Relaxed structures: TaSe2

In TaSe2, every Se atom was replaced by S or Te. Each began in the structure of TaSe2, and the atoms and the lattice relaxed within its symmetry.

TaSe2 (P-3m1), relaxed in vdW-DF-cx (VASP):
{"group": "P-3m1", "cell": {"a": 3.442, "c": 6.22}, "sites": [["Se", "2d", "1/3", "2/3", 0.7314], ["Ta", "1a", 0, 0, 0]]}

TaS2 (P-3m1), relaxed in vdW-DF-cx (VASP):
{"group": "P-3m1", "cell": {"a": 3.327, "c": 5.856}, "sites": [["S", "2d", "1/3", "2/3", 0.7355], ["Ta", "1a", 0, 0, 0]]}

TaTe2 (P-3m1), relaxed in vdW-DF-cx (VASP):
{"group": "P-3m1", "cell": {"a": 3.655, "c": 6.766}, "sites": [["Ta", "1a", 0, 0, 0], ["Te", "2d", "1/3", "2/3", 0.7302]]}

TaTe2 (P-3m1), relaxed in rev-vdW-DF2 (CP2K):
{"group": "P-3m1", "cell": {"a": 3.743, "c": 6.928}, "sites": [["Ta", "1a", 0, 0, 0], ["Te", "2d", "1/3", "2/3", 0.7397]]}

TaS2 (P-3m1), held on the lattice of TaSe2, relaxed in r2SCAN+D3(BJ) (our DFT code):
{"group": "P-3m1", "cell": {"a": 3.482, "c": 6.279}, "sites": [["S", "2d", "1/3", "2/3", 0.7657], ["Ta", "1a", 0, 0, 0]]}

TaS2 (P-3m1), held on the lattice of TaSe2, relaxed in rVV10 (our DFT code):
{"group": "P-3m1", "cell": {"a": 3.53, "c": 6.328}, "sites": [["S", "2d", "1/3", "2/3", 0.7641], ["Ta", "1a", 0, 0, 0]]}

TaS2 (P-3m1), held on the lattice of TaSe2, relaxed in vdW-DF-cx (VASP):
{"group": "P-3m1", "cell": {"a": 3.442, "c": 6.219}, "sites": [["S", "2d", "1/3", "2/3", 0.7585], ["Ta", "1a", 0, 0, 0]]}

TaS2 (P-3m1), held on the lattice of TaSe2, relaxed in HSE06+D3(BJ) (our DFT code):
{"group": "P-3m1", "cell": {"a": 3.407, "c": 6.022}, "sites": [["S", "2d", "1/3", "2/3", 0.7511], ["Ta", "1a", 0, 0, 0]]}

TaS2 (P-3m1), held on the lattice of TaSe2, relaxed in rev-vdW-DF2 (CP2K):
{"group": "P-3m1", "cell": {"a": 3.488, "c": 6.341}, "sites": [["S", "2d", "1/3", "2/3", 0.7656], ["Ta", "1a", 0, 0, 0]]}
